Relaxed structures: Cd2As2O7

Biaxial strain was applied to Cd2As2O7 in the (001) plane. Positive strain is tensile. The atoms and the rest of the lattice relaxed, so that the only stress is the imposed one.

Cd2As2O7 (C2/m), -0.75% biaxial strain in the (001) plane, relaxed in PBE (VASP):
{"group": "C2/m", "cell": {"a": 7.064, "b": 9.177, "c": 4.996, "beta": 101.71}, "sites": [["As", "4i", 0.2283, 0, 0.9095], ["Cd", "4h", 0, 0.3041, 0.5], ["O", "2a", 0, 0, 0], ["O", "4i", 0.1125, 0.5, 0.7843], ["O", "8j", 0.2363, 0.1557, 0.7242]]}

Cd2As2O7 (C2/m), +0.75% biaxial strain in the (001) plane, relaxed in PBE (VASP):
{"group": "C2/m", "cell": {"a": 7.171, "b": 9.316, "c": 4.916, "beta": 102.37}, "sites": [["As", "4i", 0.2245, 0, 0.9067], ["Cd", "4h", 0, 0.3053, 0.5], ["O", "2a", 0, 0, 0], ["O", "4i", 0.1138, 0.5, 0.7832], ["O", "8j", 0.2331, 0.1538, 0.7199]]}

Cd2As2O7 (C2/m), +1.5% biaxial strain in the (001) plane, relaxed in PBE (VASP):
{"group": "C2/m", "cell": {"a": 7.224, "b": 9.385, "c": 4.878, "beta": 102.71}, "sites": [["As", "4i", 0.2226, 0, 0.9053], ["Cd", "4h", 0, 0.3059, 0.5], ["O", "2a", 0, 0, 0], ["O", "4i", 0.1145, 0.5, 0.7827], ["O", "8j", 0.2313, 0.1529, 0.7176]]}

Cd2As2O7 (C2/m), +1.5% biaxial strain in the (001) plane, other dimensions held, relaxed in PBE (VASP):
{"group": "C2/m", "cell": {"a": 7.224, "b": 9.385, "c": 4.959, "beta": 102.21}, "sites": [["As", "4i", 0.2233, 0, 0.9062], ["Cd", "4h", 0, 0.3065, 0.5], ["O", "2a", 0, 0, 0], ["O", "4i", 0.1159, 0.5, 0.786], ["O", "8j", 0.2318, 0.1527, 0.7192]]}
